Relaxed structures: Ba3Ti2SnO9

In Ba3Ti2SnO9, every Sn atom was replaced by Zr, Nb or Pb. Each began in the structure of Ba3Ti2SnO9, and the atoms and the lattice relaxed within its symmetry.

Ba3Ti2ZrO9 (Cmmm), unstable to distortion according to a learned potential, relaxed in PBEsol (GPAW):
{"group": "Cmmm", "cell": {"a": 5.714, "b": 17.14, "c": 4.068}, "sites": [["Ba", "2c", 0, 0.5, 0.5], ["Ba", "4j", 0, 0.1704, 0.5], ["O", "2d", 0, 0, 0.5], ["O", "4e", 0.25, 0.25, 0], ["O", "4j", 0, 0.3314, 0.5], ["O", "8p", 0.241, 0.4134, 0], ["Ti", "4i", 0, 0.3321, 0], ["Zr", "2a", 0, 0, 0]]}
